Pb2Si3CGe4 (Cm)

This crystal was modelled from Sn2Si3CGe4 (Cm; itself made from SiGe by substitution) by replacing Sn by Pb.

PBE: plane-wave DFT, gave the structure

Computing times, on virtual CPUs of a shared Intel Xeon (Granite Rapids) server
Method | k-points | One run
PBE | 9×6×9 | 3.1 min on 4 CPUs
One run is the wall time to compute the 10-atom cell from scratch, at fixed geometry with those k-points, plus any analysis of its bands, orbitals and charges, which differs between methods.

The cell's proportions changed by 49% as it relaxed. A machine-learned potential finds that this structure, once disturbed, distorts and gains at least 22 meV per atom. The density of states is a broadened average over interpolated bands, and can be 20% or more from the value at the Fermi level itself. The formation energy's elemental references include diamond-cubic C.

Method | Formation energy (eV/atom) | Volume per atom (Å³) | Density of states within 0.4 eV of E_F (states/eV per atom)
PBE | 0.342 | 21.82 | 0.31

It has no band gap in PBE. The machine-learned potential PET-MAD-S 1.6 has no result, as it relaxes the crystal to another structure.

In PBE it is unstable against its elements.

The crystal is monoclinic (Cm). Its primitive cell in JSON:
{"lattice_angstrom": [[0.0, 3.1046, 0.0], [-2.0795, 0.0, 6.1168], [9.6361, -1.5523, 5.4557]], "species": ["C", "Si", "Si", "Si", "Ge", "Ge", "Ge", "Ge", "Pb", "Pb"], "fractional": [[0.4678, 0.8539, 0.9356], [0.995, 0.9547, 0.99], [0.1982, 0.7682, 0.3964], [0.4112, 0.6778, 0.8225], [0.1016, 0.0415, 0.2032], [0.6948, 0.4636, 0.3895], [0.3022, 0.8812, 0.6044], [0.946, 0.3625, 0.8919], [0.5626, 0.4735, 0.1252], [0.8207, 0.2732, 0.6413]]}